Computed properties of BaSr2Ca3O6 (C2)

BaSr2Ca3O6 was built from BaMgO2 (P3121) by replacing 66.7% of the Ba by Sr in an ordered pattern, then replacing Mg by Ca.

How was it computed?
Structure relaxed by HSE06 in a DFT program. Relaxed separately: r2SCAN and the machine-learned potential MACE-MPA-0.

Computing times, on virtual CPUs of a shared AMD EPYC server
Method | k-points | One run
HSE06 | 7×7×5 | 91 s on 8 CPUs
r2SCAN | 7×7×5 | 3.8 min on 1 CPU
r2SCAN+rVV10 | 7×7×5 | 1.8 min on 1 CPU
MACE-MPA-0 | n/a | under 1 s on 1 CPU
One run is the wall time to compute the 12-atom cell from scratch, at fixed geometry with those k-points, plus any analysis of its bands, orbitals and charges, which differs between methods.

Where are the atoms?
The crystal is monoclinic (C2). Its primitive cell in extended XYZ format, in Å:
12
Lattice="5.3694 -2.992 0.0528 0 5.9841 0 -0.03 0 7.1706" pbc="T T T"
O 0.252 3.821 6.751
O 1.839 1.294 2.007
O 3.107 3.993 4.103
O 3.521 -1.698 0.436
O 2.222 1.001 5.51
O 5.078 0.829 2.862
Ca 2.084 4.802 5.93
Ca -0.005 2.263 1.195
Ca 3.246 1.81 3.684
Sr 1.857 4.839 2.22
Sr 3.503 1.847 0.223
Ba -0.02 2.127 4.78

Ba has 4 O at 2.61 Å; Sr has 4 O at 2.41 to 2.50 Å; Ca has 4 O at 2.23 to 2.26 Å.

What is known of its stability?
At 0 K, MACE-MPA-0 finds it unstable, with imaginary vibration at the zone centre (down to 25i cm⁻¹).

What does the calculation predict?
Band gap (eV): HSE06 gives 4.06, r2SCAN gives 3.18
Formation energy (eV/atom): HSE06 gives −2.649, r2SCAN gives −2.844
Volume per atom (Å³): HSE06 gives 19.20, r2SCAN gives 19.12, MACE-MPA-0 gives 19.95
Harmonic-mean electron mass (m_e): HSE06 gives 0.446, r2SCAN gives 0.465
Harmonic-mean hole mass (m_e): HSE06 gives 2.45, r2SCAN gives 2.47

In HSE06 the gap is direct.